Crystal record: Mg3Sn5O8 (Cmm2)

The starting structure is that of SnO (P4/nmm), with 3/8 of the Sn replaced by Mg in one ordered arrangement.

Structure relaxed by HSE06+D3 in the program VASP. Also run on that structure: r2SCAN+rVV10 (VASP) and HLE17 (VASP). Relaxed separately: r2SCAN+D3(BJ) (VASP).

Computing times, on virtual CPUs of a shared Intel Xeon server
Method | k-points | One run
HSE06+D3 (VASP) | 2×2×3 | 7.9 min on 8 CPUs
r2SCAN+D3(BJ) (VASP) | 3×3×5 | 4 min on 2 CPUs
r2SCAN+rVV10 (VASP) | 3×3×5 | 8 min on 2 CPUs
HLE17 (VASP) | 3×3×5 | 42 min on 1 CPU
One run is the wall time to compute the 16-atom cell from scratch, at fixed geometry with those k-points, plus any analysis of its bands, orbitals and charges, which differs between methods. Semilocal runs correct the energies, forces and stresses of HSE06+D3 (VASP) for a coarse k-mesh, and a single run's time leaves them out.

HSE06+D3 (VASP): In tests on layered crystals, this functional mostly had a layer's own lattice within 1%, but put the layers 2 to 3% too far apart. HLE17 is the meta-GGA TPSS with its exchange raised by a quarter and its correlation halved, for band gaps. The HSE06+D3 k-mesh is coarse, which can put its gap about 0.05 eV off.

The crystal is orthorhombic, Cmm2 (No. 35), with a = 10.760 Å, b = 10.809 Å, c = 4.816 Å. Its sites are O 8f (0.1270, 0.3726, 0.013), 8f (0.1243, 0.1218, 0.998); Mg 4e (0, 0.2465, 0.112), 2b (0, 1/2, 0.927); Sn 4d (0.2464, 0, 0.238), 4c (1/4, 1/4, 0.779), 2a (0, 0, 0.768). Mg has 4 O at 1.98 to 1.99 Å; Sn has 4 O at 2.18 to 2.22 Å.

Property | HSE06+D3 | r2SCAN+D3(BJ) | r2SCAN+rVV10 | HLE17
Band gap (eV) | 1.20 | 0.76 | 0.74 | 1.83
Formation energy (eV/atom) | n/a | −1.818 | n/a | n/a
Volume per atom (Å³) | 17.51 | 17.22 | n/a | n/a
Harmonic-mean electron mass (m_e) | n/a | 0.538 | 0.551 | 0.858
Harmonic-mean hole mass (m_e) | n/a | 0.54 | 0.55 | n/a

In HSE06+D3 the gap is indirect; the valence edge is mainly Sn s and O p.